LiCuO (Cmme)

The starting structure is that of Cu2O (Pn-3m), with 1/2 of the Cu replaced by Li in one ordered arrangement.

How was it computed?
Our DFT code relaxed the cell in PBEsol, with our DFT code's soft PAW datasets, plane waves to 420 eV, Gaussian smearing of 0.02 eV. That geometry also served for G0W0@LDA (ABINIT). A copy was also relaxed with the machine-learned potential SevenNet-l3i5.

Computing times, on virtual CPUs of a shared Intel Xeon (Granite Rapids) server
Method | k-points | One run
PBEsol (our DFT code) | 7×7×6 | 26 s on 1 CPU
r2SCAN (Quantum ESPRESSO) | 7×7×6 | not given
HSE06 (VASP) | 4×4×3 | not given
G0W0@LDA (ABINIT) | 3×3×3 | not given
SevenNet-l3i5 | n/a | under 1 s on 1 CPU
One run is the wall time to compute the 6-atom cell from scratch, at fixed geometry with those k-points, plus any analysis of its bands, orbitals and charges, which differs between methods.

A machine-learned potential finds that this structure, once disturbed, distorts and gains at least 88 meV per atom. The G0W0@LDA k-mesh misses a band edge, which was reached by a step of 0.45 eV along the PBEsol bands. In PBEsol, the conduction edge lies off the points of symmetry and was only roughly located, which at times puts the electron mass 10% or more off.

Where are the atoms?
The crystal is orthorhombic (Cmme). Its primitive cell in extended XYZ format, in Å:
6
Lattice="2.9939 -2.7443 0 2.9939 2.7443 0 0 0 4.4317" pbc="T T T"
Li 1.497 -1.372 0
Li 1.497 1.372 0
O 2.994 1.372 1.025
O 2.994 -1.372 3.406
Cu 2.994 0 2.216
Cu 0 0 2.216

What does the calculation predict?
Property | Method and value
Band gap (eV) | PBEsol gives 1.02, G0W0@LDA gives 2.24
Formation energy (eV/atom) | PBEsol gives −1.058, SevenNet-l3i5 gives −1.054
Volume per atom (Å³) | PBEsol gives 12.14, SevenNet-l3i5 gives 12.70
Harmonic-mean electron mass (m_e) | PBEsol gives 0.458
Harmonic-mean hole mass (m_e) | PBEsol gives 0.75
Highest TO phonon at Γ (cm⁻¹) | PBEsol gives 716, SevenNet-l3i5 gives 705

In PBEsol the gap is indirect; the valence edge is mainly Cu d and O p; the conduction edge is mainly Li s and Cu d. The force field rigid-ion Morse has no result, as it relaxes the crystal to another structure.

What is known of its stability?
At 0 K, PBEsol finds it unstable, with imaginary vibration at the zone centre (down to 130i cm⁻¹). In PBEsol another structure, of space group I4/mmm, lies 144 meV/atom lower.